Relaxed structures: ZrTiGe2O8

Biaxial strain was applied to ZrTiGe2O8 in the (001) plane. Positive strain is tensile. The atoms and the rest of the lattice relaxed, so that the only stress is the imposed one.

ZrTiGe2O8 (I-4), -1.2% biaxial strain in the (001) plane, relaxed in HSE06:
{"group": "I-4", "cell": {"a": 4.712, "c": 10.548}, "sites": [["Ge", "2b", 0, 0, 0.5], ["Ge", "2c", 0, 0.5, 0.25], ["O", "8g", 0.1795, 0.7351, 0.5844], ["O", "8g", 0.1903, 0.2256, 0.1728], ["Ti", "2d", 0, 0.5, 0.75], ["Zr", "2a", 0, 0, 0]]}

ZrTiGe2O8 (I-4), -1.2% biaxial strain in the (001) plane, relaxed in PBEsol:
{"group": "I-4", "cell": {"a": 4.724, "c": 10.51}, "sites": [["Ge", "2b", 0, 0, 0.5], ["Ge", "2c", 0, 0.5, 0.25], ["O", "8g", 0.1805, 0.7348, 0.586], ["O", "8g", 0.1907, 0.2251, 0.1711], ["Ti", "2d", 0, 0.5, 0.75], ["Zr", "2a", 0, 0, 0]]}

ZrTiGe2O8 (I-4), -1.2% biaxial strain in the (001) plane, relaxed in r2SCAN:
{"group": "I-4", "cell": {"a": 4.726, "c": 10.588}, "sites": [["Ge", "2b", 0, 0, 0.5], ["Ge", "2c", 0, 0.5, 0.25], ["O", "8g", 0.1792, 0.7355, 0.5843], ["O", "8g", 0.1895, 0.2258, 0.1727], ["Ti", "2d", 0, 0.5, 0.75], ["Zr", "2a", 0, 0, 0]]}

ZrTiGe2O8 (I-4), +1.2% biaxial strain in the (001) plane, relaxed in HSE06:
{"group": "I-4", "cell": {"a": 4.827, "c": 10.299}, "sites": [["Ge", "2b", 0, 0, 0.5], ["Ge", "2c", 0, 0.5, 0.25], ["O", "8g", 0.1728, 0.7308, 0.5842], ["O", "8g", 0.1857, 0.2267, 0.1719], ["Ti", "2d", 0, 0.5, 0.75], ["Zr", "2a", 0, 0, 0]]}

ZrTiGe2O8 (I-4), +1.2% biaxial strain in the (001) plane, relaxed in PBEsol:
{"group": "I-4", "cell": {"a": 4.839, "c": 10.282}, "sites": [["Ge", "2b", 0, 0, 0.5], ["Ge", "2c", 0, 0.5, 0.25], ["O", "8g", 0.1748, 0.7307, 0.5854], ["O", "8g", 0.1871, 0.2262, 0.1706], ["Ti", "2d", 0, 0.5, 0.75], ["Zr", "2a", 0, 0, 0]]}

ZrTiGe2O8 (I-4), +1.2% biaxial strain in the (001) plane, relaxed in r2SCAN:
{"group": "I-4", "cell": {"a": 4.84, "c": 10.344}, "sites": [["Ge", "2b", 0, 0, 0.5], ["Ge", "2c", 0, 0.5, 0.25], ["O", "8g", 0.173, 0.7315, 0.5839], ["O", "8g", 0.1852, 0.2269, 0.1719], ["Ti", "2d", 0, 0.5, 0.75], ["Zr", "2a", 0, 0, 0]]}

ZrTiGe2O8 (I-4), +2.4% biaxial strain in the (001) plane, relaxed in HSE06:
{"group": "I-4", "cell": {"a": 4.884, "c": 10.185}, "sites": [["Ge", "2b", 0, 0, 0.5], ["Ge", "2c", 0, 0.5, 0.25], ["O", "8g", 0.1689, 0.7288, 0.5842], ["O", "8g", 0.1826, 0.2272, 0.1713], ["Ti", "2d", 0, 0.5, 0.75], ["Zr", "2a", 0, 0, 0]]}

ZrTiGe2O8 (I-4), +2.4% biaxial strain in the (001) plane, relaxed in PBEsol:
{"group": "I-4", "cell": {"a": 4.896, "c": 10.178}, "sites": [["Ge", "2b", 0, 0, 0.5], ["Ge", "2c", 0, 0.5, 0.25], ["O", "8g", 0.1715, 0.7286, 0.5851], ["O", "8g", 0.1845, 0.2266, 0.1702], ["Ti", "2d", 0, 0.5, 0.75], ["Zr", "2a", 0, 0, 0]]}

ZrTiGe2O8 (I-4), +2.4% biaxial strain in the (001) plane, relaxed in r2SCAN:
{"group": "I-4", "cell": {"a": 4.898, "c": 10.233}, "sites": [["Ge", "2b", 0, 0, 0.5], ["Ge", "2c", 0, 0.5, 0.25], ["O", "8g", 0.1694, 0.7294, 0.5839], ["O", "8g", 0.1823, 0.2273, 0.1714], ["Ti", "2d", 0, 0.5, 0.75], ["Zr", "2a", 0, 0, 0]]}

ZrTiGe2O8 (I-4), +2.4% biaxial strain in the (001) plane, other dimensions held, relaxed in HSE06:
{"group": "I-4", "cell": {"a": 4.884, "c": 10.419}, "sites": [["Ge", "2b", 0, 0, 0.5], ["Ge", "2c", 0, 0.5, 0.25], ["O", "8g", 0.1729, 0.7307, 0.5824], ["O", "8g", 0.1853, 0.226, 0.1733], ["Ti", "2d", 0, 0.5, 0.75], ["Zr", "2a", 0, 0, 0]]}

ZrTiGe2O8 (I-4), +2.4% biaxial strain in the (001) plane, other dimensions held, relaxed in PBEsol:
{"group": "I-4", "cell": {"a": 4.896, "c": 10.392}, "sites": [["Ge", "2b", 0, 0, 0.5], ["Ge", "2c", 0, 0.5, 0.25], ["O", "8g", 0.1746, 0.7303, 0.5837], ["O", "8g", 0.1862, 0.2253, 0.1718], ["Ti", "2d", 0, 0.5, 0.75], ["Zr", "2a", 0, 0, 0]]}

ZrTiGe2O8 (I-4), +2.4% biaxial strain in the (001) plane, other dimensions held, relaxed in r2SCAN:
{"group": "I-4", "cell": {"a": 4.898, "c": 10.461}, "sites": [["Ge", "2b", 0, 0, 0.5], ["Ge", "2c", 0, 0.5, 0.25], ["O", "8g", 0.1731, 0.7313, 0.5823], ["O", "8g", 0.1847, 0.2263, 0.1733], ["Ti", "2d", 0, 0.5, 0.75], ["Zr", "2a", 0, 0, 0]]}
